Relaxed structures: GaAl5P6

In GaAl5P6, every P atom was replaced by N, As or Sb. Each began in the structure of GaAl5P6, and the atoms and the lattice relaxed within its symmetry.

GaAl5As6 (Pm), held on the lattice of GaAl5P6, relaxed in PBEsol (VASP):
{"group": "Pm", "cell": {"a": 6.692, "b": 3.868, "c": 9.465, "beta": 90.06}, "sites": [["Al", "1a", 0.3331, 0, 0.6664], ["Al", "1a", 0.6669, 0, 0.3334], ["Al", "1b", 0.166, 0.5, 0.3332], ["Al", "1b", 0.5005, 0.5, 0.9996], ["Al", "1b", 0.8333, 0.5, 0.6674], ["As", "1a", 0.333, 0, 0.4161], ["As", "1a", 0.667, 0, 0.0833], ["As", "1a", 0, 0, 0.7504], ["As", "1b", 0.1669, 0.5, 0.0832], ["As", "1b", 0.4996, 0.5, 0.7497], ["As", "1b", 0.8332, 0.5, 0.4172], ["Ga", "1a", 0.0003, 0, 0.0002]]}
